Trigonal MgZnSe2 from first principles

MgZnSe2 was built from PbZnSe2 (R-3m; itself made from PbTe by substitution) by replacing Pb by Mg.

Method
VASP relaxed the cell in PBE, with PBE PAW potentials (Mg, Zn, Se), a 450 eV cutoff, Gaussian smearing of 0.1 eV. A copy was also relaxed with the machine-learned potential PET-MAD-S 1.6.

Computing times, on virtual CPUs of a shared server
Method | k-points | One run
PBE (VASP) | 10×10×10 | 69 s on 1 CPU
PET-MAD-S 1.6 | n/a | under 1 s on 1 CPU
One run is the wall time to compute the 4-atom cell from scratch, at fixed geometry with those k-points, plus any analysis of its bands, orbitals and charges, which differs between methods.

Properties
Property | PBE | PET-MAD-S 1.6
Band gap (eV) | 0.31 | n/a
Formation energy (eV/atom) | −0.798 | −0.983
Volume per atom (Å³) | 20.16 | 19.75
Bulk modulus (GPa) | n/a | 71
Harmonic-mean electron mass (m_e) | 0.215 | n/a

In PBE the gap is indirect; the valence edge is mainly Se p; the conduction edge is mainly Zn s and Mg s.

Stability
At 0 K, PET-MAD-S 1.6 finds no imaginary vibration in a supercell of 32 atoms.

Structure
The crystal is trigonal (R-3m). Its primitive cell in POSCAR format:
MgZnSe2
1.0
1.9251 3.3343 0
-1.9251 3.3343 0
0 -2.2229 6.2803
Zn Se Mg
1 2 1
Direct
0 0 0
0.2527 0.2527 0.758
0.7473 0.7473 0.242
0.5 0.5 0.5

Mg has 6 Se at 2.75 Å; Zn has 6 Se at 2.69 Å.